Relaxed structures: YSc2Al3N6

In YSc2Al3N6, one Sc atom in 8 was replaced by Cd or Hf. All runs used one cell of 48 atoms, in which the atoms and the lattice relaxed.

YSc2Al3N6 (P-3m1), relaxed in SG4 (VASP):
{"group": "P-3m1", "cell": {"a": 3.066, "c": 15.052}, "sites": [["Al", "1a", 0, 0, 0], ["Al", "2d", "1/3", "2/3", 0.8467], ["N", "2c", 0, 0, 0.2272], ["N", "2d", "1/3", "2/3", 0.0763], ["N", "2d", "1/3", "2/3", 0.5988], ["Sc", "2d", "1/3", "2/3", 0.3144], ["Y", "1b", 0, 0, 0.5]]}

YSc2Al3N6 (P-3m1), relaxed in revPBE0 (our DFT code):
{"group": "P-3m1", "cell": {"a": 3.083, "c": 15.124}, "sites": [["Al", "1a", 0, 0, 0], ["Al", "2d", "1/3", "2/3", 0.8472], ["N", "2c", 0, 0, 0.2274], ["N", "2d", "1/3", "2/3", 0.0762], ["N", "2d", "1/3", "2/3", 0.5987], ["Sc", "2d", "1/3", "2/3", 0.3142], ["Y", "1b", 0, 0, 0.5]]}

YSc2Al3N6 (P-3m1), relaxed in HSE06 (VASP):
{"group": "P-3m1", "cell": {"a": 3.073, "c": 15.083}, "sites": [["Al", "1a", 0, 0, 0], ["Al", "2d", "1/3", "2/3", 0.8473], ["N", "2c", 0, 0, 0.227], ["N", "2d", "1/3", "2/3", 0.0762], ["N", "2d", "1/3", "2/3", 0.5986], ["Sc", "2d", "1/3", "2/3", 0.3141], ["Y", "1b", 0, 0, 0.5]]}

Cd substituting for Sc in YSc2Al3N6 (P-3m1), 1 in 8, spin-polarized, relaxed in r2SCAN (our DFT code):
{"group": "P3m1", "cell": {"a": 6.162, "c": 15.185}, "sites": [["Al", "1a", 0, 0, 0.8474], ["Al", "1b", "1/3", "2/3", 0.151], ["Al", "1c", "2/3", "1/3", 0.0007], ["Al", "3d", 0.1666, 0.3331, 0.9996], ["Al", "3d", 0.3296, 0.1648, 0.1529], ["Al", "3d", 0.5002, 0.0003, 0.8474], ["Cd", "1a", 0, 0, 0.3197], ["N", "1a", 0, 0, 0.0744], ["N", "1a", 0, 0, 0.5983], ["N", "1b", "1/3", "2/3", 0.3994], ["N", "1b", "1/3", "2/3", 0.9228], ["N", "1c", "2/3", "1/3", 0.227], ["N", "1c", "2/3", "1/3", 0.7731], ["N", "3d", 0.0023, 0.5011, 0.6007], ["N", "3d", 0.1664, 0.3328, 0.7732], ["N", "3d", 0.1704, 0.3409, 0.2219], ["N", "3d", 0.3328, 0.1664, 0.9228], ["N", "3d", 0.3495, 0.1747, 0.4058], ["N", "3d", 0.5007, 0.0013, 0.0738], ["Sc", "1b", "1/3", "2/3", 0.6867], ["Sc", "3d", 0.3327, 0.1664, 0.6867], ["Sc", "3d", 0.5003, 0.0007, 0.3137], ["Y", "1c", "2/3", "1/3", 0.504], ["Y", "3d", 0.167, 0.334, 0.4998]]}

Cd substituting for Sc in YSc2Al3N6 (P-3m1), 1 in 8, spin-polarized, relaxed in PBEsol (our DFT code):
{"group": "P3m1", "cell": {"a": 6.149, "c": 15.12}, "sites": [["Al", "1a", 0, 0, 0.8468], ["Al", "1b", "1/3", "2/3", 0.1521], ["Al", "1c", "2/3", "1/3", 0.0008], ["Al", "3d", 0.1666, 0.3333, 0.9998], ["Al", "3d", 0.3291, 0.1646, 0.1538], ["Al", "3d", 0.5002, 0.0003, 0.8468], ["Cd", "1a", 0, 0, 0.3213], ["N", "1a", 0, 0, 0.0745], ["N", "1a", 0, 0, 0.5982], ["N", "1b", "1/3", "2/3", 0.3996], ["N", "1b", "1/3", "2/3", 0.9225], ["N", "1c", "2/3", "1/3", 0.228], ["N", "1c", "2/3", "1/3", 0.7721], ["N", "3d", 0.0025, 0.5013, 0.6009], ["N", "3d", 0.1664, 0.3328, 0.7724], ["N", "3d", 0.1708, 0.3416, 0.2225], ["N", "3d", 0.3328, 0.1664, 0.9224], ["N", "3d", 0.3505, 0.1752, 0.4065], ["N", "3d", 0.5008, 0.0016, 0.0738], ["Sc", "1b", "1/3", "2/3", 0.6859], ["Sc", "3d", 0.3328, 0.1664, 0.686], ["Sc", "3d", 0.5004, 0.0007, 0.314], ["Y", "1c", "2/3", "1/3", 0.5034], ["Y", "3d", 0.1669, 0.3339, 0.4995]]}

Cd substituting for Sc in YSc2Al3N6 (P-3m1), 1 in 8, spin-polarized, relaxed in r2SCAN+rVV10 (our DFT code):
{"group": "P3m1", "cell": {"a": 6.153, "c": 15.159}, "sites": [["Al", "1a", 0, 0, 0.8474], ["Al", "1b", "1/3", "2/3", 0.1513], ["Al", "1c", "2/3", "1/3", 0.0007], ["Al", "3d", 0.1666, 0.3332, 0.9997], ["Al", "3d", 0.3295, 0.1647, 0.153], ["Al", "3d", 0.5002, 0.0003, 0.8474], ["Cd", "1a", 0, 0, 0.3197], ["N", "1a", 0, 0, 0.0744], ["N", "1a", 0, 0, 0.5984], ["N", "1b", "1/3", "2/3", 0.3993], ["N", "1b", "1/3", "2/3", 0.9229], ["N", "1c", "2/3", "1/3", 0.2269], ["N", "1c", "2/3", "1/3", 0.7731], ["N", "3d", 0.0023, 0.5011, 0.6009], ["N", "3d", 0.1664, 0.3328, 0.7733], ["N", "3d", 0.1705, 0.3409, 0.2218], ["N", "3d", 0.3328, 0.1664, 0.9229], ["N", "3d", 0.3495, 0.1748, 0.4058], ["N", "3d", 0.5007, 0.0014, 0.0737], ["Sc", "1b", "1/3", "2/3", 0.6866], ["Sc", "3d", 0.3328, 0.1664, 0.6866], ["Sc", "3d", 0.5003, 0.0007, 0.3136], ["Y", "1c", "2/3", "1/3", 0.5038], ["Y", "3d", 0.167, 0.3339, 0.4997]]}

Cd substituting for Sc in YSc2Al3N6 (P-3m1), 1 in 8, spin-polarized, relaxed in HSE06 (VASP):
{"group": "P3m1", "cell": {"a": 6.155, "c": 15.14}, "sites": [["Al", "1a", 0, 0, 0.8478], ["Al", "1b", "1/3", "2/3", 0.1511], ["Al", "1c", "2/3", "1/3", 0.0008], ["Al", "3d", 0.1666, 0.3332, 0.9997], ["Al", "3d", 0.3294, 0.1647, 0.1528], ["Al", "3d", 0.5002, 0.0005, 0.8477], ["Cd", "1a", 0, 0, 0.3197], ["N", "1a", 0, 0, 0.0743], ["N", "1a", 0, 0, 0.598], ["N", "1b", "1/3", "2/3", 0.4], ["N", "1b", "1/3", "2/3", 0.9227], ["N", "1c", "2/3", "1/3", 0.2273], ["N", "1c", "2/3", "1/3", 0.7729], ["N", "3d", 0.0022, 0.5011, 0.6001], ["N", "3d", 0.1665, 0.3329, 0.7729], ["N", "3d", 0.1707, 0.3413, 0.2219], ["N", "3d", 0.3327, 0.1664, 0.9227], ["N", "3d", 0.3498, 0.1749, 0.4064], ["N", "3d", 0.5008, 0.0016, 0.0736], ["Sc", "1b", "1/3", "2/3", 0.6867], ["Sc", "3d", 0.3326, 0.1663, 0.6867], ["Sc", "3d", 0.5003, 0.0005, 0.3137], ["Y", "1c", "2/3", "1/3", 0.5044], ["Y", "3d", 0.167, 0.3339, 0.4999]]}

Hf substituting for Sc in YSc2Al3N6 (P-3m1), 1 in 8, relaxed in r2SCAN (our DFT code):
{"group": "P3m1", "cell": {"a": 6.145, "c": 15.166}, "sites": [["Al", "1a", 0, 0, 0.8463], ["Al", "1b", "1/3", "2/3", 0.1515], ["Al", "1c", "2/3", "1/3", 0.9982], ["Al", "3d", 0.0003, 0.5002, 0.8464], ["Al", "3d", 0.1664, 0.3329, 0.9991], ["Al", "3d", 0.337, 0.1685, 0.1513], ["Hf", "1a", 0, 0, 0.3151], ["N", "1a", 0, 0, 0.0766], ["N", "1a", 0, 0, 0.6001], ["N", "1b", "1/3", "2/3", 0.4001], ["N", "1b", "1/3", "2/3", 0.9247], ["N", "1c", "2/3", "1/3", 0.2259], ["N", "1c", "2/3", "1/3", 0.7742], ["N", "3d", 0.0009, 0.5004, 0.0769], ["N", "3d", 0.1656, 0.3311, 0.2272], ["N", "3d", 0.1667, 0.3334, 0.7742], ["N", "3d", 0.3299, 0.1649, 0.3986], ["N", "3d", 0.3337, 0.1668, 0.9248], ["N", "3d", 0.5002, 0.0004, 0.5997], ["Sc", "1b", "1/3", "2/3", 0.6857], ["Sc", "3d", 0.0005, 0.5003, 0.3148], ["Sc", "3d", 0.3334, 0.1667, 0.6856], ["Y", "1c", "2/3", "1/3", 0.5008], ["Y", "3d", 0.167, 0.334, 0.5016]]}

Hf substituting for Sc in YSc2Al3N6 (P-3m1), 1 in 8, relaxed in PBEsol (our DFT code):
{"group": "P3m1", "cell": {"a": 6.129, "c": 15.106}, "sites": [["Al", "1a", 0, 0, 0.8456], ["Al", "1b", "1/3", "2/3", 0.1524], ["Al", "1c", "2/3", "1/3", 0.9983], ["Al", "3d", 0.0003, 0.5001, 0.8457], ["Al", "3d", 0.1665, 0.333, 0.9991], ["Al", "3d", 0.3368, 0.1684, 0.1521], ["Hf", "1a", 0, 0, 0.3157], ["N", "1a", 0, 0, 0.077], ["N", "1a", 0, 0, 0.5998], ["N", "1b", "1/3", "2/3", 0.4003], ["N", "1b", "1/3", "2/3", 0.9243], ["N", "1c", "2/3", "1/3", 0.227], ["N", "1c", "2/3", "1/3", 0.7731], ["N", "3d", 0.0008, 0.5004, 0.0771], ["N", "3d", 0.1658, 0.3315, 0.228], ["N", "3d", 0.1667, 0.3334, 0.7731], ["N", "3d", 0.3303, 0.1652, 0.3991], ["N", "3d", 0.3336, 0.1668, 0.9244], ["N", "3d", 0.5002, 0.0004, 0.5995], ["Sc", "1b", "1/3", "2/3", 0.6852], ["Sc", "3d", 0.0005, 0.5002, 0.3154], ["Sc", "3d", 0.3334, 0.1667, 0.6851], ["Y", "1c", "2/3", "1/3", 0.5009], ["Y", "3d", 0.167, 0.334, 0.5015]]}

Hf substituting for Sc in YSc2Al3N6 (P-3m1), 1 in 8, relaxed in SG4 (VASP):
{"group": "P3m1", "cell": {"a": 6.124, "c": 15.089}, "sites": [["Al", "1a", 0, 0, 0.846], ["Al", "1b", "1/3", "2/3", 0.1521], ["Al", "1c", "2/3", "1/3", 0.9984], ["Al", "3d", 0.0003, 0.5001, 0.846], ["Al", "3d", 0.1665, 0.333, 0.9991], ["Al", "3d", 0.3366, 0.1683, 0.1519], ["Hf", "1a", 0, 0, 0.3154], ["N", "1a", 0, 0, 0.0769], ["N", "1a", 0, 0, 0.5997], ["N", "1b", "1/3", "2/3", 0.4005], ["N", "1b", "1/3", "2/3", 0.9245], ["N", "1c", "2/3", "1/3", 0.2265], ["N", "1c", "2/3", "1/3", 0.7736], ["N", "3d", 0.0009, 0.5005, 0.077], ["N", "3d", 0.1655, 0.3309, 0.2277], ["N", "3d", 0.1667, 0.3334, 0.7736], ["N", "3d", 0.3298, 0.1649, 0.399], ["N", "3d", 0.3336, 0.1668, 0.9246], ["N", "3d", 0.5002, 0.0004, 0.5993], ["Sc", "1b", "1/3", "2/3", 0.6853], ["Sc", "3d", 0.0004, 0.5002, 0.3153], ["Sc", "3d", 0.3334, 0.1667, 0.6852], ["Y", "1c", "2/3", "1/3", 0.5007], ["Y", "3d", 0.167, 0.3339, 0.5014]]}

Hf substituting for Sc in YSc2Al3N6 (P-3m1), 1 in 8, relaxed in r2SCAN+rVV10 (our DFT code):
{"group": "P3m1", "cell": {"a": 6.135, "c": 15.142}, "sites": [["Al", "1a", 0, 0, 0.8464], ["Al", "1b", "1/3", "2/3", 0.1516], ["Al", "1c", "2/3", "1/3", 0.9982], ["Al", "3d", 0.0003, 0.5002, 0.8464], ["Al", "3d", 0.1665, 0.3329, 0.9991], ["Al", "3d", 0.3369, 0.1684, 0.1513], ["Hf", "1a", 0, 0, 0.3151], ["N", "1a", 0, 0, 0.0766], ["N", "1a", 0, 0, 0.6001], ["N", "1b", "1/3", "2/3", 0.4001], ["N", "1b", "1/3", "2/3", 0.9247], ["N", "1c", "2/3", "1/3", 0.226], ["N", "1c", "2/3", "1/3", 0.7741], ["N", "3d", 0.0008, 0.5004, 0.0769], ["N", "3d", 0.1656, 0.3312, 0.2272], ["N", "3d", 0.1667, 0.3334, 0.7742], ["N", "3d", 0.33, 0.165, 0.3986], ["N", "3d", 0.3337, 0.1668, 0.9248], ["N", "3d", 0.5002, 0.0004, 0.5998], ["Sc", "1b", "1/3", "2/3", 0.6857], ["Sc", "3d", 0.0005, 0.5003, 0.3148], ["Sc", "3d", 0.3334, 0.1667, 0.6856], ["Y", "1c", "2/3", "1/3", 0.5008], ["Y", "3d", 0.167, 0.334, 0.5015]]}

Hf substituting for Sc in YSc2Al3N6 (P-3m1), 1 in 8, relaxed in HSE06 (VASP):
{"group": "P3m1", "cell": {"a": 6.136, "c": 15.116}, "sites": [["Al", "1a", 0, 0, 0.8464], ["Al", "1b", "1/3", "2/3", 0.1512], ["Al", "1c", "2/3", "1/3", 0.9983], ["Al", "3d", 0.0003, 0.5001, 0.8465], ["Al", "3d", 0.1664, 0.3329, 0.9991], ["Al", "3d", 0.3367, 0.1684, 0.1513], ["Hf", "1a", 0, 0, 0.3151], ["N", "1a", 0, 0, 0.0767], ["N", "1a", 0, 0, 0.5992], ["N", "1b", "1/3", "2/3", 0.4005], ["N", "1b", "1/3", "2/3", 0.9248], ["N", "1c", "2/3", "1/3", 0.2263], ["N", "1c", "2/3", "1/3", 0.7739], ["N", "3d", 0.001, 0.5005, 0.0771], ["N", "3d", 0.1652, 0.3305, 0.2276], ["N", "3d", 0.1666, 0.3332, 0.7742], ["N", "3d", 0.3288, 0.1644, 0.3989], ["N", "3d", 0.3338, 0.1669, 0.9249], ["N", "3d", 0.5, 0.0001, 0.5993], ["Sc", "1b", "1/3", "2/3", 0.6855], ["Sc", "3d", 0.0007, 0.5004, 0.315], ["Sc", "3d", 0.3333, 0.1666, 0.6853], ["Y", "1c", "2/3", "1/3", 0.5007], ["Y", "3d", 0.1671, 0.3341, 0.5013]]}
